Crystal record: Fe4GaSn2Ge (I4mm)

Fe4GaSn2Ge was modelled from Fe4Al3Ge (P4/mmm) by replacing Al by Ga, then replacing 66.7% of the Ga by Sn in an ordered pattern.

How was it computed?
Structure relaxed by PBEsol in our DFT code. Also run on that structure: BEEF-vdW (VASP). Relaxed separately: the machine-learned potential MACE-MPA-0 and r2SCAN (our DFT code).

Computing times, on virtual CPUs of a shared AMD EPYC server
Method | k-points | One run
PBEsol (our DFT code) | 8×8×8 | 3.6 min on 1 CPU
BEEF-vdW (VASP) | 8×8×8 | not given
r2SCAN (our DFT code) | 8×8×8 | 87 s on 2 CPUs
MACE-MPA-0 | n/a | under 1 s on 1 CPU
One run is the wall time to compute the 16-atom cell from scratch, at fixed geometry with those k-points, plus any analysis of its bands, orbitals and charges, which differs between methods.

The properties listed below are for a state with no moment on Fe. BEEF-vdW is a GGA with nonlocal correlation for dispersion forces, fitted with surface chemistry in mind. The density of states is a broadened average over interpolated bands, and can be 20% or more from the value at the Fermi level itself.

Where are the atoms?
The crystal is tetragonal, I4mm (No. 107), with a = 4.190 Å, c = 23.875 Å. Its sites are Sn 2a (0, 0, 0.0032), 2a (0, 0, 0.6258), 2a (0, 0, 0.3742), 2a (0, 0, 0.8731); Ga 2a (0, 0, 0.5017), 2a (0, 0, 0.1269); Fe 4b (0, 1/2, 0.0647), 4b (0, 1/2, 0.4393), 4b (0, 1/2, 0.1917), 4b (0, 1/2, 0.3048); Ge 2a (0, 0, 0.2463), 2a (0, 0, 0.7481).

What does the calculation predict?
Method | Formation energy (eV/atom) | Volume per atom (Å³) | Density of states within 0.4 eV of E_F (states/eV per atom)
PBEsol | 0.063 | 13.10 | 0.86
MACE-MPA-0 | 0.176 | 14.23 | n/a
r2SCAN | 0.457 | 13.19 | 0.54
BEEF-vdW | n/a | n/a | 0.77

It has no band gap in PBEsol, and the states at the Fermi level are mainly Fe d.

What is known of its stability?
At 0 K, MACE-MPA-0 finds it unstable against strain. In PBEsol it is unstable against its elements.